Relaxed structures: As2Te3

One point defect at a time was put into a sheet of As2Te3: As vacancy; As-on-Te antisite (6-fold site). The perfect cell has 35 atoms. Its lattice was held, and the atoms relaxed.

A neutral As vacancy in a sheet of As2Te3, 35-atom cell, relaxed in r2SCAN (doubtful: the cells may differ in a second way, such as a distortion that only some of them made, so their differences needn't come from the stated change):
34
Lattice="8.0983 7.0133 0 -10.1228 3.5066 0 0 0 19.9925" pbc="T T F"
Te -4.074 2.314 6.489
Te 0 2.338 6.494
Te -2.017 5.812 6.504
Te -6.106 5.854 6.504
Te 2.016 5.877 6.489
Te 6.098 5.868 6.504
Te 0.033 9.342 6.489
As -2.065 1.251 8.072
As -8.149 4.6 8.072
As 0.091 4.669 8.072
As 2.025 8.182 8.067
As 3.955 4.436 8.163
As -3.795 4.714 8.163
As -2.185 8.383 8.163
Te -4.049 7.013 9.827
Te -0.045 0.059 9.877
Te 1.995 3.438 9.877
Te -1.951 3.516 9.877
Te -6.114 3.526 9.969
Te 0.003 6.969 9.969
Te 4.086 7.038 9.969
As -3.963 2.104 11.784
As 1.779 5.887 11.784
As 0.16 9.542 11.784
As -5.986 5.786 12.2
As 5.979 5.798 12.2
As -2.018 5.949 12.2
Te 2.025 8.182 13.29
Te -2.123 1.076 13.467
Te -7.969 4.637 13.467
Te -0.032 4.807 13.467
Te 3.996 4.6 13.594
Te -3.957 4.667 13.594
Te -2.063 8.266 13.594

A neutral As vacancy in a sheet of As2Te3, 35-atom cell, relaxed in PBEsol:
34
Lattice="7.9984 6.9268 0 -9.998 3.4634 0 0 0 19.9925" pbc="T T F"
Te 0 2.309 6.539
Te -3.995 2.329 6.575
Te 5.982 5.738 6.606
Te -5.96 5.775 6.606
Te -2.021 5.804 6.606
Te 2.015 5.759 6.575
Te -0.02 9.229 6.575
As -2.009 1.117 8.105
As -7.961 4.629 8.105
As -0.028 4.645 8.105
As 2 8.081 8.109
As 3.903 4.497 8.298
As -3.847 4.595 8.298
As -2.056 8.225 8.298
Te -0.012 0.096 9.997
Te -1.91 3.425 9.997
Te 1.922 3.405 9.997
Te -6.024 3.457 9.959
Te -3.999 6.927 9.959
Te 0.018 6.908 9.959
Te 4.007 6.952 9.959
As -3.966 2.276 11.878
As -6.067 5.725 11.858
As -1.925 5.737 11.858
As 1.955 5.76 11.878
As 5.992 5.855 11.858
As 0.012 9.281 11.878
Te -2.017 1.153 13.351
Te -7.988 4.603 13.351
Te -3.956 4.634 13.39
Te 0.007 4.634 13.351
Te 3.991 4.573 13.39
Te -2.035 8.11 13.39
Te 2 8.081 13.381

A neutral As-on-Te antisite (6-fold site) in a sheet of As2Te3, 35-atom cell, relaxed in r2SCAN (doubtful: the cells may differ in a second way, such as a distortion that only some of them made, so their differences needn't come from the stated change):
35
Lattice="8.0983 7.0133 0 -10.1228 3.5066 0 0 0 19.9925" pbc="T T F"
Te 0.048 2.402 6.462
Te 2.011 5.847 6.524
Te 5.976 5.87 6.462
Te 0.008 9.27 6.462
Te -4.003 2.359 6.565
Te -6.101 5.787 6.565
Te -2.084 5.89 6.565
As -2.193 1.051 8.058
As -0.006 4.683 8.096
As 4.028 4.683 8.096
As -8.139 4.873 8.058
As -1.856 8.111 8.058
As 2.011 8.176 8.096
As -4.063 4.679 8.29
Te 1.994 3.507 9.88
Te -0.008 7.032 9.88
Te 4.046 7.003 9.88
Te -6.101 3.48 10.019
Te -2.006 3.513 10.019
Te -4.081 7.043 10.019
As 8.085 7.016 10.335
As -0.006 2.092 11.783
As 6.272 5.978 11.783
As -0.233 9.472 11.783
As -4.139 2.347 11.868
As -2.005 5.778 11.868
As -6.043 5.91 11.868
As 2.011 5.847 12.298
Te -1.981 1.189 13.442
Te -8.125 4.62 13.442
Te -4.063 4.679 13.421
Te -2.082 8.226 13.442
Te 3.939 4.559 13.607
Te -0.069 4.822 13.607
Te 2.163 8.162 13.607

A neutral As-on-Te antisite (6-fold site) in a sheet of As2Te3, 35-atom cell, relaxed in PBEsol:
35
Lattice="7.9984 6.9268 0 -9.998 3.4634 0 0 0 19.9925" pbc="T T F"
Te -3.928 2.279 6.633
Te -0.014 2.303 6.6
Te -6.083 5.718 6.633
Te 1.986 5.775 6.567
Te 5.993 5.779 6.6
Te -2.027 5.865 6.633
Te -0.02 9.244 6.6
As -1.988 1.117 8.242
As -8.06 4.619 8.242
As -4.013 4.621 8.186
As -0.02 4.628 8.163
As 3.982 4.612 8.163
As -1.99 8.127 8.242
As 1.996 8.086 8.163
Te -6.02 3.456 9.997
Te -2 3.465 9.997
Te 1.984 3.47 9.987
Te -4.018 6.942 9.997
Te -0.009 6.929 9.987
Te 3.983 6.926 9.987
As 7.985 6.93 10.109
As -0.005 2.141 11.678
As 6.129 5.868 11.678
As -0.166 9.317 11.678
As -4.042 2.294 11.878
As -6.013 5.81 11.878
As -1.983 5.759 11.878
As 1.986 5.775 11.962
Te -1.966 1.147 13.385
Te -8.044 4.586 13.385
Te -4.013 4.621 13.435
Te -0.02 4.608 13.418
Te 4 4.622 13.418
Te -2.027 8.13 13.385
Te 1.978 8.096 13.418
